BaSr2Au3O6 (C2/m)

This crystal was derived from BaAuO2 (R-3m) by replacing 66.7% of the Ba by Sr in an ordered pattern.

The DFT code relaxed the cell in r2SCAN, with the DFT code's soft PAW datasets, plane waves to 500 eV, Gaussian smearing of 0.1 eV. A copy was also relaxed with the hybrid HSE06, PBEsol and the machine-learned potential SevenNet-0.

Computing times, on virtual CPUs of a shared AMD EPYC server
Method | k-points | One run
r2SCAN | 5×5×5 | 70 s on 1 CPU
PBEsol | 5×5×5 | 55 s on 1 CPU
HSE06 | 5×5×5 | 67 s on 6 CPUs
HSE03 | 5×5×5 | 72 s on 6 CPUs
SevenNet-0 | n/a | under 1 s on 1 CPU
One run is the wall time to compute the 12-atom cell from scratch, at fixed geometry with those k-points, plus any analysis of its bands, orbitals and charges, which differs between methods.

HSE06 tends to make a metal's bands too wide and its moments too large, so a GGA is often nearer to measurement. The density of states is a broadened average over interpolated bands, and can be 20% or more from the value at the Fermi level itself. A review of the runs doubts the density of states and band gap from HSE06 and HSE03, as the run may have ended in a false, metastable or unconverged electronic or spin state.

The crystal is monoclinic, C2/m (No. 12), with a = 6.949 Å, b = 12.032 Å, c = 6.442 Å, β = 111.1°. Its sites are O 4i (0.408, 0, 0.182), 8j (0.387, 0.3257, 0.182); Sr 4g (0, 0.3336, 0); Ba 2a (0, 0, 0); Au 2d (0, 1/2, 1/2), 4h (0, 0.1758, 1/2).

Property | Method and value
Formation energy (eV/atom) | r2SCAN gives −1.504, HSE06 gives −1.234, PBEsol gives −1.418, SevenNet-0 gives −1.476
Volume per atom (Å³) | r2SCAN gives 20.93, HSE06 gives 21.10, PBEsol gives 20.43, SevenNet-0 gives 21.64
Bulk modulus (GPa) | PBEsol gives 58, SevenNet-0 gives 54
Density of states within 0.4 eV of E_F (states/eV per atom) | r2SCAN gives 1.12, HSE06 gives 0.72, PBEsol gives 1.08
Shear modulus (GPa) | PBEsol gives 13, SevenNet-0 gives 12
Debye temperature from elasticity (K) | PBEsol gives 172, SevenNet-0 gives 163

It has no band gap in r2SCAN, and the states at the Fermi level are mainly O p and Au d. It has none in HSE06 or HSE03 either.

At 0 K, r2SCAN finds no imaginary vibration at the zone centre.